NbSn4 (I-42m)

This crystal was derived from VSn4 (I-42m) by replacing V by Nb.

Method
Structure relaxed by PBEsol in the program GPAW. Relaxed separately: the machine-learned potential PET-OMat-S and r2SCAN (VASP).

Computing times, on virtual CPUs of a shared Intel Xeon server
Method | k-points | One run
PBEsol (GPAW) | 5×5×5 | 2.1 min on 2 CPUs
r2SCAN (VASP) | 5×5×5 | not given
PET-OMat-S | n/a | under 1 s on 1 CPU
PBEsol+DMFT (w2dynamics) | 8×8×8 | not given
One run is the wall time to compute the 10-atom cell from scratch, at fixed geometry with those k-points, plus any analysis of its bands, orbitals and charges, which differs between methods. DMFT's k-points and times are for primitive cells, which can have fewer atoms, and one run covers its bands and all the iterations of its loop.

The density of states is a broadened average over interpolated bands, and can be 20% or more from the value at the Fermi level itself.

Structure
The crystal is tetragonal (I-42m). Its 10-atom cell in JSON:
{"lattice_angstrom": [[5.8975, 0.0, 0.0], [0.0, 0.0, 5.8975], [0.0, -7.0323, 0.0]], "species": ["Nb", "Nb", "Sn", "Sn", "Sn", "Sn", "Sn", "Sn", "Sn", "Sn"], "fractional": [[0.0, 0.0, 0.0], [0.5, 0.5, 0.5], [0.1963, 0.8037, 0.6671], [0.1963, 0.1963, 0.3329], [0.3037, 0.6963, 0.1671], [0.8037, 0.8037, 0.3329], [0.6963, 0.3037, 0.1671], [0.6963, 0.6963, 0.8329], [0.8037, 0.1963, 0.6671], [0.3037, 0.3037, 0.8329]]}

Stability
At 0 K, PET-OMat-S finds no imaginary vibration in a supercell of 80 atoms.

Properties
Formation energy (eV/atom): PBEsol gives −0.039, PET-OMat-S gives 0.030, r2SCAN gives 0.083
Volume per atom (Å³): PBEsol gives 24.46, PET-OMat-S gives 26.02, r2SCAN gives 25.25
Bulk modulus (GPa): PET-OMat-S gives 65
Density of states within 0.4 eV of E_F (states/eV per atom): PBEsol gives 0.51, r2SCAN gives 0.50

It has no band gap in PBEsol, and the states at the Fermi level are mainly Nb d and Sn p. Dynamical mean-field theory (PBEsol+DMFT in w2dynamics; U = 3 eV and J = 0.48 eV on Nb d) describes the paramagnet at 600 K. Such results depend on U and J. The paramagnet is a Fermi liquid. It has a mass enhancement of 1.1 and no large unscreened d moment.